Computed properties of Mo3CrAl2C2 (P3m1)

Mo3CrAl2C2 was derived from Ti3CrAl2C2 (P3m1) by replacing Ti by Mo.

How was it computed?
VASP relaxed the cell in r2SCAN, with PBE PAW potentials (C, Al, Cr, Mo_sv), a 520 eV cutoff, Gaussian smearing of 0.1 eV. A copy was also relaxed with PBEsol (VASP).

Computing times, on virtual CPUs of a shared AMD EPYC server
Method | k-points | One run
r2SCAN (VASP) | 15×15×3 | 2.8 min on 4 CPUs
PBEsol (VASP) | 15×15×3 | 2.1 min on 2 CPUs
rSCAN (VASP) | 15×15×3 | 8.3 min on 1 CPU
RPA@r2SCAN (VASP) | n/a | 80 min on 16 CPUs
One run is the wall time to compute the 8-atom cell from scratch, at fixed geometry with those k-points, plus any analysis of its bands, orbitals and charges, which differs between methods. The RPA's time for a cell covers about twenty starts of its program, on the primitive cell and several k-meshes, which count as one run.

The properties listed below are for a state with no moment on Cr. The formation energy's elemental references include diamond-cubic C. The density of states is a broadened average over interpolated bands, and can be 20% or more from the value at the Fermi level itself.

Where are the atoms?
The crystal is trigonal (P3m1). Its primitive cell in JSON:
{"lattice_angstrom": [[2.9691, 0.0, 0.0], [-1.4846, 2.5713, 0.0], [0.0, 0.0, 13.284]], "species": ["C", "C", "Al", "Al", "Mo", "Mo", "Mo", "Cr"], "fractional": [[0.6667, 0.3333, 0.4261], [0.6667, 0.3333, 0.9118], [0.0, 0.0, 0.6834], [0.3333, 0.6667, 0.1696], [0.0, 0.0, 0.0053], [0.0, 0.0, 0.3335], [0.3333, 0.6667, 0.5188], [0.3333, 0.6667, 0.837]]}

What does the calculation predict?
Method | Formation energy (eV/atom) | Volume per atom (Å³) | Density of states at E_F (states/eV per atom)
r2SCAN | −0.157 | 12.68 | 0.57
PBEsol | −0.210 | 12.50 | 0.65

It has no band gap in r2SCAN, and the states at the Fermi level are mainly Mo d and Cr d.

What is known of its stability?
At 0 K, the machine-learned potential SevenNet-0 finds no imaginary vibration in a supercell of 32 atoms. The RPA's numerical error is about 5 meV per atom in a crystal with a clear gap and 15 in one without, or at times three times that, so it doesn't resolve smaller differences. Its formation energies count from magnetic elements whose own energies can be 0.1 to 0.2 eV per atom off. In RPA@r2SCAN (VASP), at the r2SCAN geometry, this crystal's formation energy from the elements is −0.185 eV/atom.